Sn2GeSiC2N8 (Pm)

Sn2GeSiC2N8 was built from Sn2GeSi3N8 (Pm; itself made from Si3N4 by substitution) by replacing 66.7% of the Si by C in an ordered pattern.

Quantum ESPRESSO relaxed the cell in PBE, with SPMS 1.0 norm-conserving PBE pseudopotentials, cutoffs of 80 Ry for the orbitals and 320 Ry for the density, and Gaussian smearing of 0.02 eV. That geometry also served for the hybrid PBE0@PBE (GPAW).

Computing times, on virtual CPUs of a shared server
Method | k-points | One run
PBE (Quantum ESPRESSO) | 4×8×4 | 3.4 min on 8 CPUs
LAK (VASP) | 4×8×4 | not given
PBE0@PBE (GPAW) | 2×4×2 | not given
One run is the wall time to compute the 14-atom cell from scratch, at fixed geometry with those k-points, plus any analysis of its bands, orbitals and charges, which differs between methods.

A machine-learned potential finds that this structure, once disturbed, distorts and gains at least 286 meV per atom. The formation energy's elemental references include diamond-cubic C.

data_Sn2GeSiC2N8
_symmetry_space_group_name_H-M 'Pm'
_symmetry_Int_Tables_number 6
_cell_length_a 7.768
_cell_length_b 3.024
_cell_length_c 7.804
_cell_angle_alpha 90
_cell_angle_beta 119.42
_cell_angle_gamma 90
loop_
_atom_site_label
_atom_site_fract_x
_atom_site_fract_y
_atom_site_fract_z
N1 0.6854 0 0.3171
N2 0.3542 0.5 0.7027
N3 0.2966 0 0.3536
N4 0.2516 0.5 0.9573
N5 0.9254 0.5 0.2521
N6 0.0901 0 0.6584
N7 0.7207 0.5 0.7238
N8 0.6609 0 0.0048
C1 0.2159 0.5 0.765
C2 0.7927 0 0.216
Si1 0.6092 0.5 0.8644
Ge1 0.2015 0.5 0.4164
Sn1 0.3844 0 0.1472
Sn2 0.8116 0 0.6212

Property | Method and value
Band gap (eV) | PBE gives 0.94, PBE0@PBE gives 2.84
Formation energy (eV/atom) | PBE gives 0.411
Volume per atom (Å³) | PBE gives 11.41

In PBE the gap is indirect; the valence edge is mainly N p. Local-orbital LDA in the program CP2K disagrees on the formation energy, giving 0.026 eV/atom. The machine-learned potential PET-OMat-S+D3(BJ) disagrees on the formation energy, giving 0.233 eV/atom.

At 0 K, the machine-learned potential PET-OMat-S+D3(BJ) finds it unstable, with imaginary vibration at the zone centre (down to 664i cm⁻¹). In PBE it is unstable against its elements.